Relaxed structures: GeSiO4

Biaxial strain was applied to GeSiO4 in the (0001) plane. Positive strain is tensile. The atoms and the rest of the lattice relaxed, so that the only stress is the imposed one.

GeSiO4 (P321), unstable to distortion according to a learned potential, relaxed in r2SCAN (VASP):
{"group": "P321", "cell": {"a": 5.105, "c": 8.888}, "sites": [["Ge", "2d", "1/3", "2/3", 0.0661], ["O", "2d", "1/3", "2/3", 0.2593], ["O", "3e", 0, 0.3587, 0], ["O", "3f", 0, 0.5727, 0.5], ["Si", "2d", "1/3", "2/3", 0.4397]]}

GeSiO4 (P321), unstable to distortion according to a learned potential, relaxed in PBEsol (Quantum ESPRESSO):
{"group": "P321", "cell": {"a": 5.103, "c": 8.916}, "sites": [["Ge", "2d", "1/3", "2/3", 0.0658], ["O", "2d", "1/3", "2/3", 0.259], ["O", "3e", 0, 0.3547, 0], ["O", "3f", 0, 0.579, 0.5], ["Si", "2d", "1/3", "2/3", 0.4396]]}

GeSiO4 (P321), -2% biaxial strain in the (0001) plane, relaxed in r2SCAN (VASP):
{"group": "P321", "cell": {"a": 5.002, "c": 8.943}, "sites": [["Ge", "2d", "1/3", "2/3", 0.0678], ["O", "2d", "1/3", "2/3", 0.2597], ["O", "3e", 0, 0.348, 0], ["O", "3f", 0, 0.5925, 0.5], ["Si", "2d", "1/3", "2/3", 0.439]]}

GeSiO4 (P321), -2% biaxial strain in the (0001) plane, relaxed in PBEsol (Quantum ESPRESSO):
{"group": "P321", "cell": {"a": 5.001, "c": 8.97}, "sites": [["Ge", "2d", "1/3", "2/3", 0.0674], ["O", "2d", "1/3", "2/3", 0.2595], ["O", "3e", 0, 0.3442, 0], ["O", "3f", 0, 0.5979, 0.5], ["Si", "2d", "1/3", "2/3", 0.439]]}

GeSiO4 (P321), -1% biaxial strain in the (0001) plane, relaxed in r2SCAN (VASP):
{"group": "P321", "cell": {"a": 5.054, "c": 8.914}, "sites": [["Ge", "2d", "1/3", "2/3", 0.0669], ["O", "2d", "1/3", "2/3", 0.2595], ["O", "3e", 0, 0.3532, 0], ["O", "3f", 0, 0.5831, 0.5], ["Si", "2d", "1/3", "2/3", 0.4394]]}

GeSiO4 (P321), -1% biaxial strain in the (0001) plane, relaxed in PBEsol (Quantum ESPRESSO):
{"group": "P321", "cell": {"a": 5.052, "c": 8.942}, "sites": [["Ge", "2d", "1/3", "2/3", 0.0666], ["O", "2d", "1/3", "2/3", 0.2592], ["O", "3e", 0, 0.3494, 0], ["O", "3f", 0, 0.5889, 0.5], ["Si", "2d", "1/3", "2/3", 0.4393]]}

GeSiO4 (P321), +1% biaxial strain in the (0001) plane, relaxed in r2SCAN (VASP):
{"group": "P321", "cell": {"a": 5.156, "c": 8.864}, "sites": [["Ge", "2d", "1/3", "2/3", 0.0654], ["O", "2d", "1/3", "2/3", 0.2591], ["O", "3e", 0, 0.3643, 0], ["O", "3f", 0, 0.5608, 0.5], ["Si", "2d", "1/3", "2/3", 0.4401]]}

GeSiO4 (P321), +1% biaxial strain in the (0001) plane, relaxed in PBEsol (Quantum ESPRESSO):
{"group": "P321", "cell": {"a": 5.154, "c": 8.891}, "sites": [["Ge", "2d", "1/3", "2/3", 0.065], ["O", "2d", "1/3", "2/3", 0.2588], ["O", "3e", 0, 0.3603, 0], ["O", "3f", 0, 0.568, 0.5], ["Si", "2d", "1/3", "2/3", 0.4399]]}

GeSiO4 (P321), +2% biaxial strain in the (0001) plane, relaxed in r2SCAN (VASP):
{"group": "P321", "cell": {"a": 5.207, "c": 8.842}, "sites": [["Ge", "2d", "1/3", "2/3", 0.0648], ["O", "2d", "1/3", "2/3", 0.259], ["O", "3e", 0, 0.3704, 0], ["O", "3f", 0, 0.5465, 0.5], ["Si", "2d", "1/3", "2/3", 0.4404]]}

GeSiO4 (P321), +2% biaxial strain in the (0001) plane, relaxed in PBEsol (Quantum ESPRESSO):
{"group": "P321", "cell": {"a": 5.205, "c": 8.867}, "sites": [["Ge", "2d", "1/3", "2/3", 0.0643], ["O", "2d", "1/3", "2/3", 0.2586], ["O", "3e", 0, 0.366, 0], ["O", "3f", 0, 0.5551, 0.5], ["Si", "2d", "1/3", "2/3", 0.4402]]}

GeSiO4 (P321), +2% biaxial strain in the (0001) plane, other dimensions held, relaxed in r2SCAN (VASP):
{"group": "P321", "cell": {"a": 5.207, "c": 8.888}, "sites": [["Ge", "2d", "1/3", "2/3", 0.0655], ["O", "2d", "1/3", "2/3", 0.2591], ["O", "3e", 0, 0.3715, 0], ["O", "3f", 0, 0.5449, 0.5], ["Si", "2d", "1/3", "2/3", 0.44]]}

GeSiO4 (P321), +2% biaxial strain in the (0001) plane, other dimensions held, relaxed in PBEsol (Quantum ESPRESSO):
{"group": "P321", "cell": {"a": 5.205, "c": 8.916}, "sites": [["Ge", "2d", "1/3", "2/3", 0.0651], ["O", "2d", "1/3", "2/3", 0.2588], ["O", "3e", 0, 0.3672, 0], ["O", "3f", 0, 0.5534, 0.5], ["Si", "2d", "1/3", "2/3", 0.4398]]}
